Monoclinic Ag4In3Sn3 from first principles

Ag4In3Sn3 was modelled from Ni2In3 (P-3m1) by making a 2 + 2 superlattice of In and Sn (11-20) planes, then replacing Ni by Ag.

How was it computed?
The DFT code relaxed the cell in r2SCAN, with the DFT code's soft PAW datasets, plane waves to 500 eV, Gaussian smearing of 0.1 eV. That geometry also served for the hybrid HISS. A copy was also relaxed with PBEsol and the machine-learned potential PET-OMat-S.

Computing times, on virtual CPUs of a shared AMD EPYC server
Method | k-points | One run
r2SCAN | 6×4×4 | 3.3 min on 2 CPUs
PBEsol | 6×4×4 | 2.1 min on 2 CPUs
r2SCAN (second run) | 6×4×4 | 2.1 min on 2 CPUs
HISS | 6×4×4 | 2.2 min on 16 CPUs
HSE06 | 6×4×4 | 1.8 min on 16 CPUs
PET-OMat-S | n/a | under 1 s on 1 CPU
One run is the wall time to compute the 20-atom cell from scratch, at fixed geometry with those k-points, plus any analysis of its bands, orbitals and charges, which differs between methods.

HISS tends to make a metal's bands too wide and its moments too large, so a GGA is often nearer to measurement. HISS is a doubly range-separated hybrid on PBE, with exact exchange only at middle range. The density of states is a broadened average over interpolated bands, and can be 20% or more from the value at the Fermi level itself.

Where are the atoms?
Monoclinic, P2/c (No. 13), with a = 6.304 Å, b = 9.483 Å, c = 7.955 Å, β = 90.6°
Ag 4g (0.236, 0.624, 0.073), 4g (0.139, 0.102, 0.097)
Sn 2e (0, 0.383, 1/4), 4g (0.316, 0.645, 0.429)
In 2e (0, 0.155, 3/4), 4g (0.629, 0.120, 0.085)

What is known of its stability?
At 0 K, PET-OMat-S finds a vibration that is very soft or unstable. In r2SCAN it is unstable against its elements.

What does the calculation predict?
Property | Method and value
Formation energy (eV/atom) | r2SCAN gives 0.083, PBEsol gives 0.025, PET-OMat-S gives 0.023
Volume per atom (Å³) | r2SCAN gives 23.78, PBEsol gives 23.06, PET-OMat-S gives 24.65
Density of states within 0.4 eV of E_F (states/eV per atom) | r2SCAN gives 0.37, PBEsol gives 0.39, HISS gives 0.32

It has no band gap in r2SCAN, and the states at the Fermi level are mainly Sn p and In p. It has none in HISS or HSE06 either.